Ti6MoAl5 (Cmmm)

The starting structure is a calculated one from the Alexandria database (agm006067973).

We optimised the atoms and lattice with plane-wave r2SCAN in our DFT code, keeping the symmetry. We then ran vdW-DF-cx (Quantum ESPRESSO) on the result. For comparison we relaxed it with the hybrid HSE06 (our DFT code) and PBEsol (our DFT code).

Computing times, on virtual CPUs of a shared AMD EPYC server
Method | k-points | One run
r2SCAN (our DFT code) | 7×7×5 | 60 s on 1 CPU
r2SCAN (VASP) | 7×7×5 | not given
PBEsol (our DFT code) | 7×7×5 | 33 s on 1 CPU
vdW-DF-cx (Quantum ESPRESSO) | 7×7×5 | not given
r2SCAN+rVV10+SOC (our DFT code) | 7×7×5 | 76 s on 2 CPUs
HSE06 (our DFT code) | 7×7×5 | 58 s on 8 CPUs
One run is the wall time to compute the 12-atom cell from scratch, at fixed geometry with those k-points, plus any analysis of its bands, orbitals and charges, which differs between methods.

A machine-learned potential finds that this structure, once disturbed, distorts and gains at least 30 meV per atom. HSE06 tends to make a metal's bands too wide and its moments too large, so a GGA is often nearer to measurement. The density of states is a broadened average over interpolated bands, and can be 20% or more from the value at the Fermi level itself.

Orthorhombic, Cmmm (No. 65), with a = 4.518 Å, b = 13.550 Å, c = 6.247 Å
Al 2c (0, 1/2, 1/2), 4i (0, 0.1587, 0), 4j (0, 0.1687, 1/2)
Ti 4k (0, 0, 0.254), 8n (0, 0.3330, 0.243)
Mo 2b (0, 1/2, 0)

Method | Formation energy (eV/atom) | Volume per atom (Å³) | Density of states within 0.4 eV of E_F (states/eV per atom) | Highest phonon at Γ (cm⁻¹)
r2SCAN | −0.374 | 15.94 | 0.81 | n/a
HSE06 | −0.368 | 15.79 | 0.58 | n/a
PBEsol | −0.335 | 15.66 | 0.92 | 365
vdW-DF-cx | n/a | n/a | 0.93 | n/a

It has no band gap in r2SCAN, and the states at the Fermi level are mainly Ti d. It has none in HSE06 either. The force field EAM disagrees on the volume per atom, giving 17.78 Å³. The machine-learned potential SevenNet-l3i5 has no result, as it relaxes the crystal to another structure.

At 0 K, PBEsol finds it unstable, with imaginary vibration at the zone centre (down to 32i cm⁻¹).